Relaxed structures: InAl4N2P3

Biaxial strain was applied to InAl4N2P3 in the (0001) plane. Positive strain is tensile. Indices refer to the conventional cell of the ordered crystal (R3m). The atoms and the rest of the lattice relaxed, so that the only stress is the imposed one.

InAl4N2P3 (R3m), relaxed in optPBE-vdW (VASP):
{"group": "R3m", "cell": {"a": 3.684, "c": 45.233}, "sites": [["Al", "3a", 0, 0, 0.204], ["Al", "3a", 0, 0, 0.5909], ["Al", "3a", 0, 0, 0.7982], ["Al", "3a", 0, 0, 0.9972], ["In", "3a", 0, 0, 0.4072], ["N", "3a", 0, 0, 0.5489], ["N", "3a", 0, 0, 0.7564], ["P", "3a", 0, 0, 0.1519], ["P", "3a", 0, 0, 0.3505], ["P", "3a", 0, 0, 0.9449]]}

InAl4N2P3 (R3m), -1% biaxial strain in the (0001) plane, relaxed in HSE06 (VASP):
{"group": "R3m", "cell": {"a": 3.605, "c": 45.027}, "sites": [["Al", "3a", 0, 0, 0.0029], ["Al", "3a", 0, 0, 0.2022], ["Al", "3a", 0, 0, 0.4094], ["Al", "3a", 0, 0, 0.7961], ["In", "3a", 0, 0, 0.5928], ["N", "3a", 0, 0, 0.2437], ["N", "3a", 0, 0, 0.4513], ["P", "3a", 0, 0, 0.0549], ["P", "3a", 0, 0, 0.6489], ["P", "3a", 0, 0, 0.8479]]}

InAl4N2P3 (R3m), -1% biaxial strain in the (0001) plane, relaxed in PBEsol (VASP):
{"group": "R3m", "cell": {"a": 3.604, "c": 45.138}, "sites": [["Al", "3a", 0, 0, 0.2041], ["Al", "3a", 0, 0, 0.5905], ["Al", "3a", 0, 0, 0.7977], ["Al", "3a", 0, 0, 0.9971], ["In", "3a", 0, 0, 0.4071], ["N", "3a", 0, 0, 0.5486], ["N", "3a", 0, 0, 0.7561], ["P", "3a", 0, 0, 0.1523], ["P", "3a", 0, 0, 0.3513], ["P", "3a", 0, 0, 0.9452]]}

InAl4N2P3 (R3m), -1% biaxial strain in the (0001) plane, relaxed in r2SCAN (VASP):
{"group": "R3m", "cell": {"a": 3.61, "c": 45.044}, "sites": [["Al", "3a", 0, 0, 0.2039], ["Al", "3a", 0, 0, 0.5907], ["Al", "3a", 0, 0, 0.7979], ["Al", "3a", 0, 0, 0.9971], ["In", "3a", 0, 0, 0.4071], ["N", "3a", 0, 0, 0.5488], ["N", "3a", 0, 0, 0.7564], ["P", "3a", 0, 0, 0.1521], ["P", "3a", 0, 0, 0.3509], ["P", "3a", 0, 0, 0.9451]]}

InAl4N2P3 (R3m), -1% biaxial strain in the (0001) plane, relaxed in optPBE-vdW (VASP):
{"group": "R3m", "cell": {"a": 3.647, "c": 45.452}, "sites": [["Al", "3a", 0, 0, 0.204], ["Al", "3a", 0, 0, 0.5908], ["Al", "3a", 0, 0, 0.7981], ["Al", "3a", 0, 0, 0.997], ["In", "3a", 0, 0, 0.407], ["N", "3a", 0, 0, 0.5489], ["N", "3a", 0, 0, 0.7566], ["P", "3a", 0, 0, 0.1522], ["P", "3a", 0, 0, 0.3506], ["P", "3a", 0, 0, 0.945]]}

InAl4N2P3 (R3m), +1% biaxial strain in the (0001) plane, relaxed in HSE06 (VASP):
{"group": "R3m", "cell": {"a": 3.678, "c": 44.587}, "sites": [["Al", "3a", 0, 0, 0.0025], ["Al", "3a", 0, 0, 0.202], ["Al", "3a", 0, 0, 0.4091], ["Al", "3a", 0, 0, 0.7959], ["In", "3a", 0, 0, 0.5925], ["N", "3a", 0, 0, 0.244], ["N", "3a", 0, 0, 0.4513], ["P", "3a", 0, 0, 0.0552], ["P", "3a", 0, 0, 0.6493], ["P", "3a", 0, 0, 0.8483]]}

InAl4N2P3 (R3m), +1% biaxial strain in the (0001) plane, relaxed in PBEsol (VASP):
{"group": "R3m", "cell": {"a": 3.677, "c": 44.657}, "sites": [["Al", "3a", 0, 0, 0.0025], ["Al", "3a", 0, 0, 0.202], ["Al", "3a", 0, 0, 0.4091], ["Al", "3a", 0, 0, 0.7958], ["In", "3a", 0, 0, 0.5925], ["N", "3a", 0, 0, 0.2441], ["N", "3a", 0, 0, 0.4515], ["P", "3a", 0, 0, 0.0551], ["P", "3a", 0, 0, 0.6491], ["P", "3a", 0, 0, 0.8482]]}

InAl4N2P3 (R3m), +1% biaxial strain in the (0001) plane, relaxed in r2SCAN (VASP):
{"group": "R3m", "cell": {"a": 3.683, "c": 44.611}, "sites": [["Al", "3a", 0, 0, 0.204], ["Al", "3a", 0, 0, 0.591], ["Al", "3a", 0, 0, 0.7981], ["Al", "3a", 0, 0, 0.9975], ["In", "3a", 0, 0, 0.4074], ["N", "3a", 0, 0, 0.5488], ["N", "3a", 0, 0, 0.7562], ["P", "3a", 0, 0, 0.1516], ["P", "3a", 0, 0, 0.3506], ["P", "3a", 0, 0, 0.9448]]}

InAl4N2P3 (R3m), +1% biaxial strain in the (0001) plane, relaxed in optPBE-vdW (VASP):
{"group": "R3m", "cell": {"a": 3.721, "c": 45.017}, "sites": [["Al", "3a", 0, 0, 0.204], ["Al", "3a", 0, 0, 0.5911], ["Al", "3a", 0, 0, 0.7983], ["Al", "3a", 0, 0, 0.9974], ["In", "3a", 0, 0, 0.4073], ["N", "3a", 0, 0, 0.5489], ["N", "3a", 0, 0, 0.7564], ["P", "3a", 0, 0, 0.1517], ["P", "3a", 0, 0, 0.3503], ["P", "3a", 0, 0, 0.9447]]}

InAl4N2P3 (R3m), +2% biaxial strain in the (0001) plane, relaxed in HSE06 (VASP):
{"group": "R3m", "cell": {"a": 3.714, "c": 44.339}, "sites": [["Al", "3a", 0, 0, 0.0023], ["Al", "3a", 0, 0, 0.2019], ["Al", "3a", 0, 0, 0.4089], ["Al", "3a", 0, 0, 0.7959], ["In", "3a", 0, 0, 0.5923], ["N", "3a", 0, 0, 0.2441], ["N", "3a", 0, 0, 0.4513], ["P", "3a", 0, 0, 0.0553], ["P", "3a", 0, 0, 0.6495], ["P", "3a", 0, 0, 0.8486]]}

InAl4N2P3 (R3m), +2% biaxial strain in the (0001) plane, relaxed in PBEsol (VASP):
{"group": "R3m", "cell": {"a": 3.713, "c": 44.428}, "sites": [["Al", "3a", 0, 0, 0.0023], ["Al", "3a", 0, 0, 0.2019], ["Al", "3a", 0, 0, 0.409], ["Al", "3a", 0, 0, 0.7957], ["In", "3a", 0, 0, 0.5923], ["N", "3a", 0, 0, 0.2442], ["N", "3a", 0, 0, 0.4515], ["P", "3a", 0, 0, 0.0553], ["P", "3a", 0, 0, 0.6493], ["P", "3a", 0, 0, 0.8485]]}

InAl4N2P3 (R3m), +2% biaxial strain in the (0001) plane, relaxed in r2SCAN (VASP):
{"group": "R3m", "cell": {"a": 3.72, "c": 44.402}, "sites": [["Al", "3a", 0, 0, 0.2041], ["Al", "3a", 0, 0, 0.5912], ["Al", "3a", 0, 0, 0.7982], ["Al", "3a", 0, 0, 0.9977], ["In", "3a", 0, 0, 0.4076], ["N", "3a", 0, 0, 0.5488], ["N", "3a", 0, 0, 0.7561], ["P", "3a", 0, 0, 0.1514], ["P", "3a", 0, 0, 0.3504], ["P", "3a", 0, 0, 0.9447]]}

InAl4N2P3 (R3m), +2% biaxial strain in the (0001) plane, relaxed in optPBE-vdW (VASP):
{"group": "R3m", "cell": {"a": 3.758, "c": 44.822}, "sites": [["Al", "3a", 0, 0, 0.0025], ["Al", "3a", 0, 0, 0.2016], ["Al", "3a", 0, 0, 0.4087], ["Al", "3a", 0, 0, 0.796], ["In", "3a", 0, 0, 0.5925], ["N", "3a", 0, 0, 0.2437], ["N", "3a", 0, 0, 0.4511], ["P", "3a", 0, 0, 0.0554], ["P", "3a", 0, 0, 0.6499], ["P", "3a", 0, 0, 0.8486]]}

InAl4N2P3 (R3m), +2% biaxial strain in the (0001) plane, other dimensions held, relaxed in HSE06 (VASP):
{"group": "R3m", "cell": {"a": 3.714, "c": 44.817}, "sites": [["Al", "3a", 0, 0, 0.0025], ["Al", "3a", 0, 0, 0.202], ["Al", "3a", 0, 0, 0.409], ["Al", "3a", 0, 0, 0.796], ["In", "3a", 0, 0, 0.5924], ["N", "3a", 0, 0, 0.2439], ["N", "3a", 0, 0, 0.4511], ["P", "3a", 0, 0, 0.0553], ["P", "3a", 0, 0, 0.6494], ["P", "3a", 0, 0, 0.8485]]}

InAl4N2P3 (R3m), +2% biaxial strain in the (0001) plane, other dimensions held, relaxed in PBEsol (VASP):
{"group": "R3m", "cell": {"a": 3.713, "c": 44.889}, "sites": [["Al", "3a", 0, 0, 0.0024], ["Al", "3a", 0, 0, 0.202], ["Al", "3a", 0, 0, 0.4091], ["Al", "3a", 0, 0, 0.7958], ["In", "3a", 0, 0, 0.5924], ["N", "3a", 0, 0, 0.244], ["N", "3a", 0, 0, 0.4513], ["P", "3a", 0, 0, 0.0552], ["P", "3a", 0, 0, 0.6493], ["P", "3a", 0, 0, 0.8484]]}

InAl4N2P3 (R3m), +2% biaxial strain in the (0001) plane, other dimensions held, relaxed in r2SCAN (VASP):
{"group": "R3m", "cell": {"a": 3.72, "c": 44.827}, "sites": [["Al", "3a", 0, 0, 0.204], ["Al", "3a", 0, 0, 0.5911], ["Al", "3a", 0, 0, 0.7981], ["Al", "3a", 0, 0, 0.9975], ["In", "3a", 0, 0, 0.4075], ["N", "3a", 0, 0, 0.5489], ["N", "3a", 0, 0, 0.7562], ["P", "3a", 0, 0, 0.1515], ["P", "3a", 0, 0, 0.3504], ["P", "3a", 0, 0, 0.9447]]}

InAl4N2P3 (R3m), +2% biaxial strain in the (0001) plane, other dimensions held, relaxed in optPBE-vdW (VASP):
{"group": "R3m", "cell": {"a": 3.758, "c": 45.238}, "sites": [["Al", "3a", 0, 0, 0.0026], ["Al", "3a", 0, 0, 0.2017], ["Al", "3a", 0, 0, 0.4088], ["Al", "3a", 0, 0, 0.796], ["In", "3a", 0, 0, 0.5926], ["N", "3a", 0, 0, 0.2436], ["N", "3a", 0, 0, 0.451], ["P", "3a", 0, 0, 0.0553], ["P", "3a", 0, 0, 0.6499], ["P", "3a", 0, 0, 0.8485]]}
